Relaxed structures: Ba2BiTaO6

In Ba2BiTaO6, one Ta atom in 4 was replaced by Li or Ni. All runs used one cell of 40 atoms, in which the atoms and the lattice relaxed.

Li substituting for Ta in Ba2BiTaO6 (R-3), 1 in 4, spin-polarized, relaxed in r2SCAN:
{"group": "R-3", "cell": {"a": 12.014, "c": 14.661}, "sites": [["Ba", "6c", 0, 0, 0.2571], ["Ba", "18f", 0.0141, 0.5066, 0.2474], ["Bi", "3a", 0, 0, 0], ["Bi", "9e", 0, 0.5, 0], ["Li", "3b", 0, 0, 0.5], ["O", "18f", 0.0035, 0.7697, 0.7617], ["O", "18f", 0.0183, 0.2767, 0.7468], ["O", "18f", 0.0609, 0.1811, 0.9087], ["O", "18f", 0.0797, 0.9101, 0.4156], ["Ta", "9d", 0, 0.5, 0.5]]}

Li substituting for Ta in Ba2BiTaO6 (R-3), 1 in 4, spin-polarized, relaxed in PBEsol (doubtful):
{"group": "R-3", "cell": {"a": 11.95, "c": 14.565}, "sites": [["Ba", "6c", 0, 0, 0.2571], ["Ba", "18f", 0.0159, 0.5079, 0.2472], ["Bi", "3a", 0, 0, 0], ["Bi", "9e", 0, 0.5, 0], ["Li", "3b", 0, 0, 0.5], ["O", "18f", 0.0021, 0.7724, 0.7629], ["O", "18f", 0.0203, 0.2811, 0.7447], ["O", "18f", 0.0554, 0.1808, 0.9082], ["O", "18f", 0.0786, 0.9098, 0.4164], ["Ta", "9d", 0, 0.5, 0.5]]}

Li substituting for Ta in Ba2BiTaO6 (R-3), 1 in 4, spin-polarized, relaxed in r2SCAN+rVV10:
{"group": "R-3", "cell": {"a": 11.971, "c": 14.6}, "sites": [["Ba", "6c", 0, 0, 0.2571], ["Ba", "18f", 0.0145, 0.5068, 0.2474], ["Bi", "3a", 0, 0, 0], ["Bi", "9e", 0, 0.5, 0], ["Li", "3b", 0, 0, 0.5], ["O", "18f", 0.0029, 0.7697, 0.7619], ["O", "18f", 0.0184, 0.277, 0.7464], ["O", "18f", 0.06, 0.181, 0.9088], ["O", "18f", 0.0797, 0.9107, 0.4158], ["Ta", "9d", 0, 0.5, 0.5]]}

Ni substituting for Ta in Ba2BiTaO6 (R-3), 1 in 4, relaxed in r2SCAN:
{"group": "R-3", "cell": {"a": 12.002, "c": 14.63}, "sites": [["Ba", "6c", 0, 0, 0.256], ["Ba", "18f", 0.0139, 0.5071, 0.2478], ["Bi", "3a", 0, 0, 0], ["Bi", "9e", 0, 0.5, 0], ["Ni", "3b", 0, 0, 0.5], ["O", "18f", 0.0038, 0.7711, 0.7631], ["O", "18f", 0.0208, 0.2791, 0.7461], ["O", "18f", 0.0583, 0.1801, 0.909], ["O", "18f", 0.0748, 0.9177, 0.4216], ["Ta", "9d", 0, 0.5, 0.5]]}

Ni substituting for Ta in Ba2BiTaO6 (R-3), 1 in 4, relaxed in PBEsol:
{"group": "R-3", "cell": {"a": 11.942, "c": 14.534}, "sites": [["Ba", "6c", 0, 0, 0.2559], ["Ba", "18f", 0.0157, 0.5086, 0.2477], ["Bi", "3a", 0, 0, 0], ["Bi", "9e", 0, 0.5, 0], ["Ni", "3b", 0, 0, 0.5], ["O", "18f", 0.0027, 0.7738, 0.7643], ["O", "18f", 0.0229, 0.2835, 0.7441], ["O", "18f", 0.053, 0.1796, 0.9085], ["O", "18f", 0.074, 0.9172, 0.4217], ["Ta", "9d", 0, 0.5, 0.5]]}

Ni substituting for Ta in Ba2BiTaO6 (R-3), 1 in 4, relaxed in r2SCAN+rVV10:
{"group": "R-3", "cell": {"a": 11.964, "c": 14.571}, "sites": [["Ba", "6c", 0, 0, 0.256], ["Ba", "18f", 0.0141, 0.5073, 0.2478], ["Bi", "3a", 0, 0, 0], ["Bi", "9e", 0, 0.5, 0], ["Ni", "3b", 0, 0, 0.5], ["O", "18f", 0.0036, 0.7714, 0.7632], ["O", "18f", 0.0208, 0.2795, 0.7459], ["O", "18f", 0.0576, 0.1799, 0.9092], ["O", "18f", 0.0746, 0.9177, 0.4216], ["Ta", "9d", 0, 0.5, 0.5]]}
